Ru3CoSi6 (P-4c2)

The starting structure is that of Ru2Ge3 (P-4c2), with the Ru on one of its sites replaced by Co, and Ge replaced by Si.

VASP relaxed the atoms and the lattice in PBE, with PBE PAW potentials (Si, Co, Ru_pv), a 520 eV cutoff, Gaussian smearing of 0.1 eV and 5×5×3 k-points along the computed cell's own vectors. The spins are collinear and spin–orbit coupling is left out, so no moment has an orbital part. An atom's moment is the part within a sphere round it, so the atoms' moments needn't add up to the cell's.

Computing times, on virtual CPUs of a shared Intel Xeon server
Method | k-points | Work | Runs | Total CPU time
PBE (VASP) | 5×5×3 | 1 cell of 20 atoms, relaxed | 3 | 59 min
A total includes any relaxation, mostly from another method's geometry, and further runs for band edges, spin states, other properties or references, whose cells and meshes can differ.

A machine-learned potential finds that the relaxed structure, once disturbed, distorts and gains about 42 meV per atom or more. The PBE formation energy is against the pure elements, each relaxed by the same method, and has no fitted corrections. In a test on known compounds, such values lay typically 0.05 eV per atom from measured enthalpies, and over 0.18 in one case of ten. It doesn't show whether the crystal is stable against other compounds.

The crystal is tetragonal (P-4c2). Its 20-atom cell in extended XYZ format, in Å:
20
Lattice="5.5662 0 0 0 5.5662 0 0 0 8.7891" pbc="T T T"
Si 4.656 4.656 6.592
Si 4.656 0.91 2.197
Si 1.927 1.149 3.628
Si 1.927 4.417 8.022
Si 1.149 1.927 0.767
Si 4.417 1.927 5.161
Si 3.639 4.417 3.628
Si 0.91 0.91 6.592
Si 0.91 4.656 2.197
Si 4.417 3.639 0.767
Si 1.149 3.639 5.161
Si 3.639 1.149 8.022
Co 0 0 0
Co 0 0 4.395
Ru 0 2.783 7.623
Ru 2.783 0 1.166
Ru 0 2.783 3.229
Ru 2.783 0 5.56
Ru 2.783 2.783 2.197
Ru 2.783 2.783 6.592

Spin moments in μB, in the same order of atoms:
PBE: 0.00 0.00 0.00 0.00 0.00 0.00 0.00 0.00 0.00 0.00 0.00 0.00 0.00 0.00 0.00 0.00 0.00 0.00 0.00 0.00

Net spin moment of the 20-atom cell: PBE gives 0.00 μB
Formation energy: PBE gives −0.485 eV/atom
Volume: PBE gives 13.62 Å³ per atom

In PBE the state given has no atom with a moment of 0.1 μB or more, and no gap or one of under 0.1 eV. Its spins started with sizes of 2.5 μB on Co. The crystal was first relaxed from a start with parallel spins, and one other pattern of signs was then tried at that geometry. That ended with much the same moments as the first. An order that wasn't tried may lie lower. The relaxation kept the symmetry of the atoms and their starting spins. Any distortions of under 0.02 Å were then averaged out.